Relaxed structures: WReO6

In WReO6, one W atom in 4 was replaced by V, Nb or Ta. All runs used one cell of 32 atoms, in which the atoms and the lattice relaxed.

V substituting for W in WReO6 (P4/mbm), 1 in 4, relaxed in PBEsol (VASP):
32
Lattice="-5.3326 5.3364 0 -5.3329 -5.3366 0 5.3327 0.0001 7.5347" pbc="T T T"
Re -5.333 -2.722 0.045
O -9.319 1.31 0.014
O -1.312 1.274 0.015
O -5.334 2.647 1.835
O -5.335 -2.637 1.866
O -8.002 -0.005 1.854
O -2.663 -0.008 1.855
W -2.779 -5.214 3.76
O -3.905 -3.841 3.76
V -5.353 -2.385 3.76
O -1.462 -1.472 3.76
O -4.15 -1.203 3.76
O 1.209 -1.22 3.76
W -2.531 0.104 3.76
O -6.538 1.195 3.76
O -1.17 1.244 3.76
O -3.867 1.452 3.76
W -5.334 2.652 3.76
O -1.438 3.878 3.76
O -0.001 -2.69 5.685
O -2.663 -0.008 5.665
O 2.664 -0.005 5.666
O -0.002 2.7 5.654
O -1.361 -1.388 7.532
O 1.324 -1.352 7.532
Re -2.667 -0.055 7.527
Re 2.665 -0.055 7.527
O -1.312 1.274 7.505
O 1.347 1.31 7.506
Re 0 2.615 7.475
O -1.361 3.948 7.522
O 1.324 3.985 7.523

Nb substituting for W in WReO6 (P4/mbm), 1 in 4, relaxed in PBEsol (VASP):
{"group": "I4/m", "cell": {"a": 7.552, "c": 15.213}, "sites": [["Nb", "2b", 0, 0, 0.5], ["O", "4e", 0, 0, 0.126], ["O", "4e", 0, 0, 0.3701], ["O", "8g", 0, 0.5, 0.1272], ["O", "8h", 0.0371, 0.7507, 0], ["O", "8h", 0.0388, 0.7452, 0.5], ["O", "16i", 0.0028, 0.7498, 0.249], ["Re", "4d", 0, 0.5, 0.25], ["Re", "4e", 0, 0, 0.2495], ["W", "2a", 0, 0, 0], ["W", "4c", 0, 0.5, 0]]}

Ta substituting for W in WReO6 (P4/mbm), 1 in 4, relaxed in PBEsol (VASP):
{"group": "I4/m", "cell": {"a": 7.554, "c": 15.214}, "sites": [["O", "4e", 0, 0, 0.1261], ["O", "4e", 0, 0, 0.3703], ["O", "8g", 0, 0.5, 0.1272], ["O", "8h", 0.0372, 0.7508, 0], ["O", "8h", 0.0392, 0.7447, 0.5], ["O", "16i", 0.0027, 0.7498, 0.2491], ["Re", "4d", 0, 0.5, 0.25], ["Re", "4e", 0, 0, 0.2493], ["Ta", "2b", 0, 0, 0.5], ["W", "2a", 0, 0, 0], ["W", "4c", 0, 0.5, 0]]}
